Y2Sc2As3S (Cmmm)

This crystal was derived from Sc4Sb3Se (Cmmm) by replacing Sb by As, then replacing Se by S, then replacing 50% of the Sc by Y in an ordered pattern.

How was it computed?
We optimised the atoms and lattice with plane-wave r2SCAN in our DFT code, keeping the symmetry. For comparison we relaxed it with the hybrid HSE06 (our DFT code) and PBEsol (our DFT code).

Computing times, on virtual CPUs of a shared AMD EPYC server
Method | k-points | One run
r2SCAN (our DFT code) | 6×6×10 | 74 s on 1 CPU
r2SCAN (VASP) | 6×6×10 | not given
PBEsol (our DFT code) | 6×6×10 | 55 s on 1 CPU
r2SCAN+rVV10 (VASP) | 6×6×10 | not given
HSE06 (our DFT code) | 5×5×8 | 45 s on 6 CPUs
HISS (our DFT code) | 5×5×8 | 43 s on 6 CPUs
One run is the wall time to compute the 8-atom cell from scratch, at fixed geometry with those k-points, plus any analysis of its bands, orbitals and charges, which differs between methods.

The formation energy's elemental references include the S8 molecule. HSE06 tends to make a metal's bands too wide and its moments too large, so a GGA is often nearer to measurement. The density of states is a broadened average over interpolated bands, and can be 20% or more from the value at the Fermi level itself.

Where are the atoms?
The crystal is orthorhombic (Cmmm). Its primitive cell in POSCAR format:
Y2Sc2As3S
1.0
3.9871 -5.5601 0
3.9871 5.5601 0
0 0 3.9845
Sc Y S As
2 2 1 3
Direct
0.2579 0.2579 0
0.7421 0.7421 0
0.7534 0.2466 0.5
0.2466 0.7534 0.5
0 0 0.5
0.5 0.5 0.5
0 0.5 0
0.5 0 0

What does the calculation predict?
Property | r2SCAN | HSE06 | PBEsol
Formation energy (eV/atom) | −1.834 | −1.792 | −1.624
Volume per atom (Å³) | 22.08 | 21.90 | 21.27
Bulk modulus (GPa) | n/a | n/a | 88
Density of states within 0.4 eV of E_F (states/eV per atom) | 0.26 | 0.22 | 0.26
Shear modulus (GPa) | n/a | n/a | 59
Debye temperature from elasticity (K) | n/a | n/a | 404

It has no band gap in r2SCAN, and the states at the Fermi level are mainly Sc d and Y d. It has none in HSE06 or HISS either.

What is known of its stability?
At 0 K, r2SCAN finds no imaginary vibration at the zone centre. Its r2SCAN energy of mixing from Sc4As3S and Y4As3S in the Cmmm structure is +54 meV/atom.